Relaxed structures: ZrO2

The crystal structure of ZrO2 was changed from P42/nmc to P21/c or fluorite. The composition was held, and the atoms and the lattice relaxed within each structure's symmetry.

ZrO2 (P21/c), relaxed in rMS-RPBEl (VASP):
{"group": "P2_1/c", "cell": {"a": 5.19, "b": 5.247, "c": 5.387, "beta": 99.6}, "sites": [["O", "4e", 0.0479, 0.7432, 0.5266], ["O", "4e", 0.4354, 0.1744, 0.6489], ["Zr", "4e", 0.2246, 0.0446, 0.2888]]}
